Relaxed structures: Ba3RuFe2O9

In Ba3RuFe2O9, one Fe atom in 4 was replaced by Co, Re or Os. All runs used one cell of 30 atoms, in which the atoms and the lattice relaxed.

Co substituting for Fe in Ba3RuFe2O9 (P-3m1), 1 in 4, spin-polarized, relaxed in r2SCAN:
30
Lattice="5.6274 0 0 -2.8137 4.8735 0 0 0 13.8021" pbc="T T T"
Fe 2.814 1.624 1.117
O 1.404 0.81 2.301
O 4.224 0.81 2.301
Ba 0 3.249 2.306
O 2.814 3.253 2.301
Ru 0 0 3.472
O 0 1.608 4.597
Ba 2.814 1.624 4.591
O -1.421 4.069 4.597
O 1.421 4.069 4.597
Co 0 3.249 5.782
Ba 0 0 6.902
O 2.814 0.026 6.92
O 1.429 2.424 6.92
O 4.198 2.424 6.92
Fe 2.814 1.624 7.935
O 1.397 0.807 9.214
O 4.23 0.807 9.214
Ba 0 3.249 9.199
O 2.814 3.26 9.214
Ru 0 0 10.335
O 0 1.619 11.501
Ba 2.814 1.624 11.494
O -1.412 4.064 11.501
O 1.412 4.064 11.501
Fe 0 3.249 12.705
Ba 0 0 13.801
O -1.403 2.439 13.8
O 1.403 2.439 13.8
O 0 4.869 13.8

Co substituting for Fe in Ba3RuFe2O9 (P-3m1), 1 in 4, spin-polarized, relaxed in PBEsol:
30
Lattice="5.5527 0 0 -2.7763 4.8088 0 0 0 13.6256" pbc="T T T"
Ba 0 0 0.001
O 2.776 0.004 0.001
O 1.392 2.402 0.001
O 4.161 2.402 0.001
Fe 2.776 1.603 1.063
O 1.393 0.804 2.264
O 4.16 0.804 2.264
Ba 0 3.206 2.279
O 2.776 3.201 2.264
Ru 0 0 3.414
O 0 1.594 4.541
Ba 2.776 1.603 4.539
O -1.396 4.012 4.541
O 1.396 4.012 4.541
Co 0 3.206 5.726
Ba 0 0 6.81
O 2.776 0.042 6.846
O 1.425 2.383 6.846
O 4.128 2.383 6.846
Fe 2.776 1.603 7.846
O 1.401 0.809 9.085
O 4.152 0.809 9.085
Ba 0 3.206 9.077
O 2.776 3.191 9.085
Ru 0 0 10.21
Ba 2.776 1.603 11.344
O 0 1.603 11.354
O -1.388 4.007 11.354
O 1.388 4.007 11.354
Fe 0 3.206 12.55

Co substituting for Fe in Ba3RuFe2O9 (P-3m1), 1 in 4, spin-polarized, relaxed in r2SCAN+rVV10:
30
Lattice="5.6054 0 0 -2.8027 4.8544 0 0 0 13.7483" pbc="T T T"
Ba 0 0 0
Fe 2.803 1.618 1.115
O 1.401 0.809 2.289
O 4.205 0.809 2.289
Ba 0 3.236 2.299
O 2.803 3.237 2.289
Ru 0 0 3.46
O 0 1.605 4.581
Ba 2.803 1.618 4.577
O -1.413 4.052 4.581
O 1.413 4.052 4.581
Co 0 3.236 5.762
Ba 0 0 6.873
O 2.803 0.025 6.893
O 1.423 2.415 6.893
O 4.183 2.415 6.893
Fe 2.803 1.618 7.907
O 1.395 0.805 9.175
O 4.211 0.805 9.175
Ba 0 3.236 9.159
O 2.803 3.244 9.175
Ru 0 0 10.293
O 0 1.614 11.456
Ba 2.803 1.618 11.45
O -1.405 4.047 11.456
O 1.405 4.047 11.456
Fe 0 3.236 12.658
O -1.398 2.429 13.746
O 1.398 2.429 13.746
O 0 4.851 13.746

Re substituting for Fe in Ba3RuFe2O9 (P-3m1), 1 in 4, spin-polarized, relaxed in r2SCAN:
30
Lattice="5.6948 0 0 -2.8474 4.9319 0 0 0 13.9941" pbc="T T T"
O -1.423 2.466 0.009
O 1.423 2.466 0.009
O 0 4.931 0.009
Fe 2.847 1.644 1.064
Ba 0 3.288 2.208
O 1.385 0.8 2.42
O 4.31 0.8 2.42
O 2.847 3.333 2.42
Ru 0 0 3.498
Ba 2.847 1.644 4.572
O 0 1.705 4.718
O -1.371 4.08 4.718
O 1.371 4.08 4.718
Re 0 3.288 5.834
O -1.357 2.504 6.905
O 1.357 2.504 6.905
O 0 4.855 6.905
Ba 0 0 7.088
Fe 2.847 1.644 8.273
O 1.409 0.814 9.288
O 4.286 0.814 9.288
O 2.847 3.305 9.288
Ba 0 3.288 9.432
Ru 0 0 10.505
O 0 1.603 11.601
O -1.459 4.13 11.601
O 1.459 4.13 11.601
Ba 2.847 1.644 11.721
Fe 0 3.288 12.915
Ba 0 0 13.983

Re substituting for Fe in Ba3RuFe2O9 (P-3m1), 1 in 4, spin-polarized, relaxed in PBEsol:
30
Lattice="5.6033 0 0 -2.8017 4.8526 0 0 0 13.7745" pbc="T T T"
Fe 2.802 1.618 1.063
Ba 0 3.235 2.161
O 1.395 0.805 2.312
O 4.208 0.805 2.312
O 2.802 3.242 2.312
Ru 0 0 3.416
Ba 2.802 1.618 4.47
O 0 1.661 4.611
O -1.363 4.022 4.611
O 1.363 4.022 4.611
Re 0 3.235 5.723
O -1.348 2.457 6.798
O 1.348 2.457 6.798
O 0 4.792 6.798
Ba 0 0 7
Fe 2.802 1.618 8.165
O 1.385 0.8 9.185
O 4.218 0.8 9.185
O 2.802 3.254 9.185
Ba 0 3.235 9.306
Ru 0 0 10.387
O 0 1.645 11.505
Ba 2.802 1.618 11.532
O -1.377 4.03 11.505
O 1.377 4.03 11.505
Fe 0 3.235 12.669
Ba 0 0 13.766
O -1.382 2.437 13.758
O 1.382 2.437 13.758
O 0 4.831 13.758

Re substituting for Fe in Ba3RuFe2O9 (P-3m1), 1 in 4, spin-polarized, relaxed in r2SCAN+rVV10:
30
Lattice="5.6711 0 0 -2.8356 4.9113 0 0 0 13.9313" pbc="T T T"
O -1.417 2.456 0.01
O 1.417 2.456 0.01
O 0 4.911 0.01
Fe 2.836 1.637 1.069
Ba 0 3.274 2.198
O 1.384 0.799 2.403
O 4.287 0.799 2.403
O 2.836 3.313 2.403
Ru 0 0 3.483
Ba 2.836 1.637 4.553
O 0 1.693 4.694
O -1.369 4.065 4.694
O 1.369 4.065 4.694
Re 0 3.274 5.807
O -1.358 2.49 6.879
O 1.358 2.49 6.879
O 0 4.842 6.879
Ba 0 0 7.055
Fe 2.836 1.637 8.222
O 1.403 0.81 9.249
O 4.268 0.81 9.249
O 2.836 3.291 9.249
Ba 0 3.274 9.386
Ru 0 0 10.458
O 0 1.602 11.555
O -1.448 4.11 11.555
O 1.448 4.11 11.555
Ba 2.836 1.637 11.666
Fe 0 3.274 12.85
Ba 0 0 13.922

Os substituting for Fe in Ba3RuFe2O9 (P-3m1), 1 in 4, spin-polarized, relaxed in PBEsol (doubtful):
30
Lattice="5.5977 0 0 -2.7988 4.8477 0 0 0 13.7398" pbc="T T T"
Fe 2.799 1.616 1.039
Ba 0 3.232 2.191
O 1.385 0.799 2.307
O 4.213 0.799 2.307
O 2.799 3.249 2.307
Ru 0 0 3.408
Ba 2.799 1.616 4.512
O 0 1.636 4.586
O -1.382 4.03 4.586
O 1.382 4.03 4.586
Os 0 3.232 5.717
O -1.365 2.444 6.807
O 1.365 2.444 6.807
O 0 4.808 6.807
Ba 0 0 6.951
Fe 2.799 1.616 8.097
O 1.384 0.799 9.171
O 4.213 0.799 9.171
Ba 0 3.232 9.245
O 2.799 3.249 9.171
Ru 0 0 10.354
O 0 1.642 11.478
Ba 2.799 1.616 11.479
O -1.377 4.027 11.478
O 1.377 4.027 11.478
Fe 0 3.232 12.64
Ba 0 0 13.725
O -1.378 2.436 13.725
O 1.378 2.436 13.725
O 0 4.823 13.725

Os substituting for Fe in Ba3RuFe2O9 (P-3m1), 1 in 4, spin-polarized, relaxed in r2SCAN+rVV10:
30
Lattice="5.6649 0 0 -2.8325 4.906 0 0 0 13.8957" pbc="T T T"
O 2.832 0 0.009
O -1.416 2.453 0.009
O 1.416 2.453 0.009
Fe 2.832 1.635 1.041
Ba 0 3.271 2.254
O 1.383 0.799 2.365
O 4.281 0.799 2.365
O 2.832 3.309 2.365
Ru 0 0 3.423
O 0 1.647 4.646
Ba 2.832 1.635 4.617
O -1.406 4.082 4.646
O 1.406 4.082 4.646
Os 0 3.271 5.813
O -1.387 2.47 6.907
O 1.387 2.47 6.907
O 0 4.872 6.907
Ba 0 0 6.989
Fe 2.832 1.635 8.175
O 1.402 0.81 9.262
O 4.263 0.81 9.262
Ba 0 3.271 9.31
O 2.832 3.287 9.262
Ru 0 0 10.436
O 0 1.611 11.551
Ba 2.832 1.635 11.599
O -1.438 4.101 11.551
O 1.438 4.101 11.551
Fe 0 3.271 12.795
Ba 0 0 13.867
